Relaxed structures: ZrVPt6

One point defect at a time was put into ZrVPt6: Pt-on-Zr antisite; Pt vacancy (next to 8 Pt and 4 Zr). The perfect cell has 32 atoms. Its lattice was held, and the atoms relaxed.

ZrVPt6 (P4/mmm), spin-polarized, relaxed in r2SCAN:
{"group": "P4/mmm", "cell": {"a": 3.967, "c": 7.927}, "sites": [["Pt", "1c", 0.5, 0.5, 0], ["Pt", "1d", 0.5, 0.5, 0.5], ["Pt", "4i", 0, 0.5, 0.2563], ["V", "1b", 0, 0, 0.5], ["Zr", "1a", 0, 0, 0]]}

ZrVPt6 (P4/mmm), spin-polarized, relaxed in PBEsol:
{"group": "P4/mmm", "cell": {"a": 3.934, "c": 7.884}, "sites": [["Pt", "1c", 0.5, 0.5, 0], ["Pt", "1d", 0.5, 0.5, 0.5], ["Pt", "4i", 0, 0.5, 0.2578], ["V", "1b", 0, 0, 0.5], ["Zr", "1a", 0, 0, 0]]}

A neutral Pt-on-Zr antisite in ZrVPt6 (P4/mmm), 32-atom cell, spin-polarized, relaxed in r2SCAN:
{"group": "I4/mmm", "cell": {"a": 7.933, "c": 15.854}, "sites": [["Pt", "2a", 0, 0, 0], ["Pt", "8f", 0.25, 0.25, 0.25], ["Pt", "8h", 0.2498, 0.2498, 0], ["Pt", "16n", 0, 0.2501, 0.3717], ["Pt", "16n", 0, 0.2522, 0.1292], ["V", "4d", 0, 0.5, 0.25], ["V", "4e", 0, 0, 0.2496], ["Zr", "2b", 0, 0, 0.5], ["Zr", "4c", 0, 0.5, 0]]}

A neutral Pt-on-Zr antisite in ZrVPt6 (P4/mmm), 32-atom cell, spin-polarized, relaxed in PBEsol:
{"group": "I4/mmm", "cell": {"a": 7.868, "c": 15.768}, "sites": [["Pt", "2a", 0, 0, 0], ["Pt", "8f", 0.25, 0.25, 0.25], ["Pt", "8h", 0.2498, 0.2498, 0], ["Pt", "16n", 0, 0.2493, 0.3708], ["Pt", "16n", 0, 0.2522, 0.1305], ["V", "4d", 0, 0.5, 0.25], ["V", "4e", 0, 0, 0.2492], ["Zr", "2b", 0, 0, 0.5], ["Zr", "4c", 0, 0.5, 0]]}

A neutral Pt vacancy (next to 8 Pt and 4 Zr) in ZrVPt6 (P4/mmm), 32-atom cell, spin-polarized, relaxed in r2SCAN:
{"group": "I4/mmm", "cell": {"a": 7.933, "c": 15.854}, "sites": [["Pt", "2a", 0, 0, 0], ["Pt", "4c", 0, 0.5, 0], ["Pt", "4d", 0, 0.5, 0.25], ["Pt", "4e", 0, 0, 0.2502], ["Pt", "16n", 0, 0.2477, 0.3727], ["Pt", "16n", 0, 0.25, 0.1275], ["V", "8f", 0.25, 0.25, 0.25], ["Zr", "8h", 0.2417, 0.2417, 0.5]]}

A neutral Pt vacancy (next to 8 Pt and 4 Zr) in ZrVPt6 (P4/mmm), 32-atom cell, spin-polarized, relaxed in PBEsol:
{"group": "I4/mmm", "cell": {"a": 7.868, "c": 15.768}, "sites": [["Pt", "2a", 0, 0, 0], ["Pt", "4c", 0, 0.5, 0], ["Pt", "4d", 0, 0.5, 0.25], ["Pt", "4e", 0, 0, 0.2503], ["Pt", "16n", 0, 0.2488, 0.3714], ["Pt", "16n", 0, 0.2499, 0.1282], ["V", "8f", 0.25, 0.25, 0.25], ["Zr", "8h", 0.2411, 0.2411, 0.5]]}
